Relaxed structures: MgScNO

Hydrostatic pressure was applied to MgScNO. The atoms and the lattice relaxed at each pressure.

MgScNO (P4/mmm), relaxed in WC (GPAW):
{"group": "P4/mmm", "cell": {"a": 3.102, "c": 4.355}, "sites": [["Mg", "1a", 0, 0, 0], ["N", "1b", 0, 0, 0.5], ["O", "1c", 0.5, 0.5, 0], ["Sc", "1d", 0.5, 0.5, 0.5]]}

MgScNO (P4/mmm), at 3 GPa, relaxed in r2SCAN (VASP):
{"group": "P4/mmm", "cell": {"a": 3.099, "c": 4.348}, "sites": [["Mg", "1a", 0, 0, 0], ["N", "1b", 0, 0, 0.5], ["O", "1c", 0.5, 0.5, 0], ["Sc", "1d", 0.5, 0.5, 0.5]]}

MgScNO (P4/mmm), at 3 GPa, relaxed in PBEsol (Quantum ESPRESSO):
{"group": "P4/mmm", "cell": {"a": 3.084, "c": 4.332}, "sites": [["Mg", "1a", 0, 0, 0], ["N", "1b", 0, 0, 0.5], ["O", "1c", 0.5, 0.5, 0], ["Sc", "1d", 0.5, 0.5, 0.5]]}

MgScNO (P4/mmm), at 3 GPa, relaxed in WC (GPAW):
{"group": "P4/mmm", "cell": {"a": 3.085, "c": 4.333}, "sites": [["Mg", "1a", 0, 0, 0], ["N", "1b", 0, 0, 0.5], ["O", "1c", 0.5, 0.5, 0], ["Sc", "1d", 0.5, 0.5, 0.5]]}

MgScNO (P4/mmm), at 3 GPa, relaxed in TM (VASP):
{"group": "P4/mmm", "cell": {"a": 3.102, "c": 4.353}, "sites": [["Mg", "1a", 0, 0, 0], ["N", "1b", 0, 0, 0.5], ["O", "1c", 0.5, 0.5, 0], ["Sc", "1d", 0.5, 0.5, 0.5]]}

MgScNO (P4/mmm), at 6 GPa, relaxed in r2SCAN (VASP):
{"group": "P4/mmm", "cell": {"a": 3.084, "c": 4.328}, "sites": [["Mg", "1a", 0, 0, 0], ["N", "1b", 0, 0, 0.5], ["O", "1c", 0.5, 0.5, 0], ["Sc", "1d", 0.5, 0.5, 0.5]]}

MgScNO (P4/mmm), at 6 GPa, relaxed in PBEsol (Quantum ESPRESSO):
{"group": "P4/mmm", "cell": {"a": 3.069, "c": 4.311}, "sites": [["Mg", "1a", 0, 0, 0], ["N", "1b", 0, 0, 0.5], ["O", "1c", 0.5, 0.5, 0], ["Sc", "1d", 0.5, 0.5, 0.5]]}

MgScNO (P4/mmm), at 6 GPa, relaxed in WC (GPAW):
{"group": "P4/mmm", "cell": {"a": 3.07, "c": 4.312}, "sites": [["Mg", "1a", 0, 0, 0], ["N", "1b", 0, 0, 0.5], ["O", "1c", 0.5, 0.5, 0], ["Sc", "1d", 0.5, 0.5, 0.5]]}

MgScNO (P4/mmm), at 6 GPa, relaxed in TM (VASP):
{"group": "P4/mmm", "cell": {"a": 3.086, "c": 4.333}, "sites": [["Mg", "1a", 0, 0, 0], ["N", "1b", 0, 0, 0.5], ["O", "1c", 0.5, 0.5, 0], ["Sc", "1d", 0.5, 0.5, 0.5]]}

MgScNO (P4/mmm), at 12 GPa, relaxed in r2SCAN (VASP):
{"group": "P4/mmm", "cell": {"a": 3.057, "c": 4.29}, "sites": [["Mg", "1a", 0, 0, 0], ["N", "1b", 0, 0, 0.5], ["O", "1c", 0.5, 0.5, 0], ["Sc", "1d", 0.5, 0.5, 0.5]]}

MgScNO (P4/mmm), at 12 GPa, relaxed in PBEsol (Quantum ESPRESSO):
{"group": "P4/mmm", "cell": {"a": 3.041, "c": 4.272}, "sites": [["Mg", "1a", 0, 0, 0], ["N", "1b", 0, 0, 0.5], ["O", "1c", 0.5, 0.5, 0], ["Sc", "1d", 0.5, 0.5, 0.5]]}

MgScNO (P4/mmm), at 12 GPa, relaxed in WC (GPAW):
{"group": "P4/mmm", "cell": {"a": 3.042, "c": 4.273}, "sites": [["Mg", "1a", 0, 0, 0], ["N", "1b", 0, 0, 0.5], ["O", "1c", 0.5, 0.5, 0], ["Sc", "1d", 0.5, 0.5, 0.5]]}

MgScNO (P4/mmm), at 12 GPa, relaxed in TM (VASP):
{"group": "P4/mmm", "cell": {"a": 3.058, "c": 4.296}, "sites": [["Mg", "1a", 0, 0, 0], ["N", "1b", 0, 0, 0.5], ["O", "1c", 0.5, 0.5, 0], ["Sc", "1d", 0.5, 0.5, 0.5]]}
